Relaxed structures: Mg3Cu5

A uniaxial stress strained Mg3Cu5 along [001]. Positive strain is tensile. Indices refer to the conventional cell of the ordered crystal (C222). On the cubic axes of the simpler crystal in which Mg and Cu aren't told apart, [001] is of the type <110>. The atoms and the rest of the lattice relaxed, so that the only stress is the imposed one.

Mg3Cu5 (C222), -2% uniaxial strain along [001], relaxed in PBEsol (VASP):
{"group": "C222", "cell": {"a": 5.247, "b": 8.048, "c": 5.218}, "sites": [["Cu", "2b", 0, 0.5, 0], ["Cu", "2c", 0, 0.5, 0.5], ["Cu", "2d", 0, 0, 0.5], ["Cu", "4k", 0.25, 0.25, 0.7736], ["Mg", "2a", 0, 0, 0], ["Mg", "4k", 0.25, 0.25, 0.285]]}

Mg3Cu5 (C222), -1% uniaxial strain along [001], relaxed in PBEsol (VASP):
{"group": "C222", "cell": {"a": 5.263, "b": 7.978, "c": 5.271}, "sites": [["Cu", "2b", 0, 0.5, 0], ["Cu", "2c", 0, 0.5, 0.5], ["Cu", "2d", 0, 0, 0.5], ["Cu", "4k", 0.25, 0.25, 0.7708], ["Mg", "2a", 0, 0, 0], ["Mg", "4k", 0.25, 0.25, 0.2838]]}

Mg3Cu5 (C222), +1% uniaxial strain along [001], relaxed in PBEsol (VASP):
{"group": "C222", "cell": {"a": 5.303, "b": 7.811, "c": 5.378}, "sites": [["Cu", "2b", 0, 0.5, 0], ["Cu", "2c", 0, 0.5, 0.5], ["Cu", "2d", 0, 0, 0.5], ["Cu", "4k", 0.25, 0.25, 0.7638], ["Mg", "2a", 0, 0, 0], ["Mg", "4k", 0.25, 0.25, 0.2804]]}

Mg3Cu5 (C222), +2% uniaxial strain along [001], relaxed in PBEsol (VASP):
{"group": "C222", "cell": {"a": 5.325, "b": 7.724, "c": 5.431}, "sites": [["Cu", "2b", 0, 0.5, 0], ["Cu", "2c", 0, 0.5, 0.5], ["Cu", "2d", 0, 0, 0.5], ["Cu", "4k", 0.25, 0.25, 0.7607], ["Mg", "2a", 0, 0, 0], ["Mg", "4k", 0.25, 0.25, 0.2792]]}

Mg3Cu5 (C222), +2% uniaxial strain along [001], other dimensions held, relaxed in PBEsol (VASP):
{"group": "C222", "cell": {"a": 5.282, "b": 7.896, "c": 5.431}, "sites": [["Cu", "2b", 0, 0.5, 0], ["Cu", "2c", 0, 0.5, 0.5], ["Cu", "2d", 0, 0, 0.5], ["Cu", "4k", 0.25, 0.25, 0.7655], ["Mg", "2a", 0, 0, 0], ["Mg", "4k", 0.25, 0.25, 0.2825]]}
